Relaxed structures: VTaC2

In VTaC2, one C atom in 16 (next to 4 Ta and 2 V) was replaced by B, N or O. All runs used one cell of 32 atoms, in which the atoms and the lattice relaxed.

B substituting for C (next to 4 Ta and 2 V) in VTaC2 (P4/mmm), 1 in 16, relaxed in PBEsol (VASP):
{"group": "I4/mmm", "cell": {"a": 8.657, "c": 8.605}, "sites": [["B", "2b", 0, 0, 0.5], ["C", "2a", 0, 0, 0], ["C", "4c", 0, 0.5, 0], ["C", "8h", 0.2498, 0.2498, 0], ["C", "16n", 0, 0.2496, 0.2501], ["Ta", "8i", 0, 0.2493, 0], ["Ta", "8j", 0, 0.2534, 0.5], ["V", "4d", 0, 0.5, 0.25], ["V", "4e", 0, 0, 0.2517], ["V", "8f", 0.25, 0.25, 0.25]]}

N substituting for C (next to 4 Ta and 2 V) in VTaC2 (P4/mmm), 1 in 16, relaxed in PBEsol (VASP):
{"group": "I4/mmm", "cell": {"a": 8.624, "c": 8.61}, "sites": [["C", "2a", 0, 0, 0], ["C", "4c", 0, 0.5, 0], ["C", "8h", 0.2496, 0.2496, 0.5], ["C", "16n", 0, 0.2487, 0.2501], ["N", "2b", 0, 0, 0.5], ["Ta", "8i", 0, 0.2514, 0], ["Ta", "8j", 0, 0.2523, 0.5], ["V", "4d", 0, 0.5, 0.25], ["V", "4e", 0, 0, 0.2364], ["V", "8f", 0.25, 0.25, 0.25]]}

O substituting for C (next to 4 Ta and 2 V) in VTaC2 (P4/mmm), 1 in 16, relaxed in PBEsol (VASP):
{"group": "I4/mmm", "cell": {"a": 8.635, "c": 8.624}, "sites": [["C", "2a", 0, 0, 0], ["C", "4c", 0, 0.5, 0], ["C", "8h", 0.249, 0.249, 0.5], ["C", "16n", 0, 0.247, 0.2507], ["O", "2b", 0, 0, 0.5], ["Ta", "8i", 0, 0.2516, 0], ["Ta", "8j", 0, 0.26, 0.5], ["V", "4d", 0, 0.5, 0.25], ["V", "4e", 0, 0, 0.2282], ["V", "8f", 0.25, 0.25, 0.25]]}
